Relaxed structures: CrIr2Rh

Films of CrIr2Rh with (100) faces were cut to different thicknesses. Each has the bulk's composition, and bare surfaces. Indices refer to the conventional cell of the ordered crystal (I4/mmm). On the tetragonal axes of the simpler crystal in which Cr and Rh aren't told apart, (100) is of the type {110}. The in-plane lattice was held at the bulk's, and all atoms relaxed.

The (100) surface of CrIr2Rh (I4/mmm), 3.8 Å film, spin-polarized, relaxed in PBEsol:
8
Lattice="7.4724 0 0 0 3.7729 0 0 0 14.8866" pbc="T T F"
Rh 0 1.886 6.271
Ir 2.138 0 6.597
Ir 5.335 0 6.597
Cr 3.736 1.886 7.083
Cr 0 0 7.804
Ir 1.598 1.886 8.29
Ir 5.874 1.886 8.29
Rh 3.736 0 8.615

The (100) surface of CrIr2Rh (I4/mmm), 5.7 Å film, spin-polarized, relaxed in PBEsol:
12
Lattice="7.4724 0 0 0 3.7729 0 0 0 16.7732" pbc="T T F"
Ir 1.831 0 6.585
Ir 5.642 0 6.585
Rh 0 1.886 6.553
Cr 3.736 1.886 6.575
Cr 0 0 8.387
Rh 3.736 0 8.387
Ir 1.864 1.886 8.387
Ir 5.609 1.886 8.387
Ir 1.831 0 10.188
Ir 5.642 0 10.188
Rh 0 1.886 10.22
Cr 3.736 1.886 10.198

The (100) surface of CrIr2Rh (I4/mmm), 7.5 Å film, spin-polarized, relaxed in PBEsol:
16
Lattice="7.4724 0 0 0 3.7729 0 0 0 18.6598" pbc="T T F"
Ir 1.859 0 6.588
Ir 5.613 0 6.588
Rh 0 1.886 6.56
Cr 3.736 1.886 6.615
Cr 0 0 8.27
Rh 3.736 0 8.363
Ir 1.874 1.886 8.377
Ir 5.598 1.886 8.377
Ir 1.862 0 10.283
Ir 5.611 0 10.283
Rh 0 1.886 10.297
Cr 3.736 1.886 10.39
Cr 0 0 12.045
Rh 3.736 0 12.099
Ir 1.877 1.886 12.072
Ir 5.595 1.886 12.072
